Relaxed structures: PdNb2Te6

Biaxial strain was applied to a sheet of PdNb2Te6 in its plane. Positive strain is tensile. Only the atoms relaxed in the strained cells.

A sheet of PdNb2Te6, relaxed in rev-vdW-DF2 (CP2K):
9
Lattice="-10.3129 -0.019 0 0.6332 -3.5391 0 0 0 17.2119" pbc="T T F"
Te -8.142 -3.283 6.44
Te -2.087 -0.373 6.99
Te -4.842 -2.692 7.121
Nb -7.115 -1.273 8.172
Pd 0 0 8.606
Nb -2.564 -2.285 9.04
Te -4.838 -0.866 10.09
Te -7.592 -3.185 10.222
Te -1.537 -0.275 10.772

A sheet of PdNb2Te6, -1.5% biaxial strain in its plane, relaxed in r2SCAN (VASP):
9
Lattice="-10.1447 -0.0129 0 0.6249 -3.4927 0 0 0 17.2119" pbc="T T F"
Te -8.024 -3.238 6.458
Te -2.05 -0.367 7.011
Te -4.746 -2.651 7.138
Nb -6.997 -1.252 8.167
Pd 0 0 8.606
Nb -2.523 -2.254 9.045
Te -4.774 -0.854 10.074
Te -7.469 -3.139 10.201
Te -1.496 -0.268 10.754

A sheet of PdNb2Te6, -1.5% biaxial strain in its plane, relaxed in PBEsol (GPAW):
9
Lattice="-9.83 -0.0117 0 0.6058 -3.3858 0 0 0 17.2119" pbc="T T F"
Te -7.811 -3.145 6.425
Te -1.987 -0.356 6.947
Te -4.603 -2.571 7.156
Nb -6.845 -1.225 8.204
Pd 0 0 8.606
Nb -2.379 -2.173 9.008
Te -4.621 -0.827 10.056
Te -7.237 -3.042 10.265
Te -1.414 -0.253 10.786

A sheet of PdNb2Te6, -1.5% biaxial strain in its plane, relaxed in rev-vdW-DF2 (CP2K):
9
Lattice="-10.1569 -0.0186 0 0.6237 -3.4859 0 0 0 17.2119" pbc="T T F"
Te -8.038 -3.237 6.411
Te -2.055 -0.368 6.956
Te -4.764 -2.651 7.106
Nb -7.033 -1.258 8.183
Pd 0 0 8.606
Nb -2.501 -2.246 9.029
Te -4.769 -0.853 10.105
Te -7.479 -3.137 10.255
Te -1.495 -0.267 10.801

A sheet of PdNb2Te6, -0.75% biaxial strain in its plane, relaxed in r2SCAN (VASP):
9
Lattice="-10.222 -0.013 0 0.6297 -3.5193 0 0 0 17.2119" pbc="T T F"
Te -8.075 -3.261 6.473
Te -2.065 -0.369 7.025
Te -4.785 -2.672 7.146
Nb -7.039 -1.259 8.164
Pd 0 0 8.606
Nb -2.554 -2.273 9.048
Te -4.807 -0.86 10.066
Te -7.527 -3.163 10.187
Te -1.518 -0.272 10.739

A sheet of PdNb2Te6, -0.75% biaxial strain in its plane, relaxed in PBEsol (GPAW):
9
Lattice="-9.9049 -0.0118 0 0.6104 -3.4116 0 0 0 17.2119" pbc="T T F"
Te -7.862 -3.167 6.438
Te -2.003 -0.358 6.966
Te -4.64 -2.591 7.167
Nb -6.885 -1.232 8.195
Pd 0 0 8.606
Nb -2.409 -2.192 9.017
Te -4.654 -0.833 10.045
Te -7.292 -3.065 10.246
Te -1.433 -0.256 10.774

A sheet of PdNb2Te6, -0.75% biaxial strain in its plane, relaxed in rev-vdW-DF2 (CP2K):
9
Lattice="-10.2343 -0.0187 0 0.6285 -3.5125 0 0 0 17.2119" pbc="T T F"
Te -8.09 -3.26 6.425
Te -2.071 -0.371 6.974
Te -4.802 -2.672 7.114
Nb -7.073 -1.266 8.176
Pd 0 0 8.606
Nb -2.533 -2.266 9.036
Te -4.804 -0.859 10.098
Te -7.534 -3.161 10.238
Te -1.516 -0.271 10.787

A sheet of PdNb2Te6, +0.75% biaxial strain in its plane, relaxed in r2SCAN (VASP):
9
Lattice="-10.3765 -0.0132 0 0.6392 -3.5725 0 0 0 17.2119" pbc="T T F"
Te -8.177 -3.306 6.502
Te -2.095 -0.375 7.053
Te -4.863 -2.714 7.16
Nb -7.122 -1.274 8.157
Pd 0 0 8.606
Nb -2.615 -2.311 9.054
Te -4.874 -0.872 10.052
Te -7.642 -3.211 10.159
Te -1.56 -0.279 10.71

A sheet of PdNb2Te6, +0.75% biaxial strain in its plane, relaxed in PBEsol (GPAW):
9
Lattice="-10.0546 -0.012 0 0.6196 -3.4632 0 0 0 17.2119" pbc="T T F"
Te -7.961 -3.211 6.465
Te -2.032 -0.363 6.999
Te -4.715 -2.631 7.183
Nb -6.964 -1.246 8.185
Pd 0 0 8.606
Nb -2.471 -2.229 9.027
Te -4.72 -0.844 10.029
Te -7.403 -3.112 10.213
Te -1.474 -0.264 10.746

A sheet of PdNb2Te6, +0.75% biaxial strain in its plane, relaxed in rev-vdW-DF2 (CP2K):
9
Lattice="-10.3889 -0.019 0 0.638 -3.5656 0 0 0 17.2119" pbc="T T F"
Te -8.193 -3.306 6.454
Te -2.104 -0.376 7.006
Te -4.879 -2.713 7.128
Nb -7.155 -1.28 8.167
Pd 0 0 8.606
Nb -2.596 -2.304 9.045
Te -4.872 -0.872 10.084
Te -7.647 -3.208 10.206
Te -1.558 -0.279 10.758

A sheet of PdNb2Te6, +1.5% biaxial strain in its plane, relaxed in r2SCAN (VASP):
9
Lattice="-10.4537 -0.0133 0 0.644 -3.5991 0 0 0 17.2119" pbc="T T F"
Te -8.227 -3.329 6.518
Te -2.109 -0.377 7.066
Te -4.903 -2.734 7.167
Nb -7.164 -1.282 8.156
Pd 0 0 8.606
Nb -2.646 -2.331 9.056
Te -4.907 -0.878 10.045
Te -7.7 -3.235 10.146
Te -1.583 -0.283 10.694

A sheet of PdNb2Te6, +1.5% biaxial strain in its plane, relaxed in PBEsol (GPAW):
9
Lattice="-10.1294 -0.0121 0 0.6243 -3.4889 0 0 0 17.2119" pbc="T T F"
Te -8.01 -3.233 6.48
Te -2.046 -0.366 7.013
Te -4.753 -2.651 7.19
Nb -7.004 -1.253 8.182
Pd 0 0 8.606
Nb -2.501 -2.248 9.03
Te -4.752 -0.85 10.022
Te -7.46 -3.135 10.199
Te -1.495 -0.268 10.732

A sheet of PdNb2Te6, +1.5% biaxial strain in its plane, relaxed in rev-vdW-DF2 (CP2K):
9
Lattice="-10.4663 -0.0191 0 0.6427 -3.5921 0 0 0 17.2119" pbc="T T F"
Te -8.243 -3.329 6.468
Te -2.12 -0.379 7.02
Te -4.917 -2.733 7.135
Nb -7.196 -1.288 8.163
Pd 0 0 8.606
Nb -2.627 -2.324 9.049
Te -4.906 -0.878 10.077
Te -7.704 -3.232 10.192
Te -1.58 -0.283 10.744
